Crystal record: Ag2CuIn3Sn2 (Pm)

The starting structure is that of Ag3Sn (Pmmn), with 1/2 of the Ag replaced by In and 1/6 of the Ag replaced by Cu in one ordered arrangement.

The geometry is from PBE (VASP, 500 eV cutoff) under symmetry constraints. Values from the machine-learned potential PET-OMAD-S follow a separate relaxation.

Computing times, on virtual CPUs of a shared server
Method | k-points | One run
PBE (VASP) | 5×8×6 | 3.9 min on 4 CPUs
PET-OMAD-S | n/a | under 1 s on 1 CPU
One run is the wall time to compute the 8-atom cell from scratch, at fixed geometry with those k-points, plus any analysis of its bands, orbitals and charges, which differs between methods.

The density of states is a broadened average over interpolated bands, and can be 20% or more from the value at the Fermi level itself. The k-mesh alone can make changes of about 3% in the density of states, so its trend here is hardly resolved.

The crystal is monoclinic (Pm). Its primitive cell in extended XYZ format, in Å:
8
Lattice="0 -0.2003 -7.4084 4.4607 0 0 0 -5.6772 0.0148" pbc="T T T"
Cu 0 -2.814 -6.044
Ag 2.23 -5.536 -2.31
Ag 0 -1.501 -1.322
In 0 -4.343 -0.662
In 2.23 -4.335 -5.367
In 2.23 -1.413 -6.847
Sn 0 -0.81 -4.255
Sn 2.23 -2.759 -2.766

Method | Formation energy (eV/atom) | Volume per atom (Å³) | Bulk modulus (GPa) | Density of states at E_F (states/eV per atom)
PBE | 0.044 | 23.45 | n/a | 0.38
PET-OMAD-S | 0.025 | 21.76 | 60 | n/a

It has no band gap in PBE.

At 0 K, PET-OMAD-S finds no imaginary vibration in a supercell of 32 atoms. In PBE it is unstable against its elements.